Computed properties of Bi2Sb2SeTe5 (R3m)

The starting structure is that of Bi2Te3 (R-3m), with 1/2 of the Bi replaced by Sb and 1/6 of the Te replaced by Se in one ordered arrangement.

Structure relaxed by PBE+D3(BJ) in the program VASP. Relaxed separately: the machine-learned potential PET-OMAD-S+D3(BJ).

Computing times, on virtual CPUs of a shared server
Method | k-points | One run
PBE+D3(BJ) (VASP) | 6×6×6 | 2.4 min on 2 CPUs
PET-OMAD-S+D3(BJ) | n/a | under 1 s on 1 CPU
One run is the wall time to compute the 10-atom cell from scratch, at fixed geometry with those k-points, plus any analysis of its bands, orbitals and charges, which differs between methods.

The crystal is trigonal (R3m). Its primitive cell in fractional coordinates:
a, b, c = 4.288, 4.288, 19.947 Å; α, β, γ = 96.17°, 96.17°, 60°
Se 0.8926 0.8926 0.6779
Sb 0.8028 0.8028 0.4084
Sb 0.202 0.202 0.6059
Te 0.6002 0.6002 0.8007
Te 0.9988 0.9988 0.9964
Te 0.1073 0.1073 0.3218
Te 0.5027 0.5027 0.5082
Te 0.3969 0.3969 0.1907
Bi 0.6999 0.6999 0.0998
Bi 0.2968 0.2968 0.8903

Bi has 6 Te at 3.05 to 3.25 Å.

At 0 K, PET-OMAD-S+D3(BJ) finds no imaginary vibration in a supercell of 40 atoms.

Property | PBE+D3(BJ) | PET-OMAD-S+D3(BJ)
Formation energy (eV/atom) | −0.191 | −0.183
Bulk modulus (GPa) | n/a | 46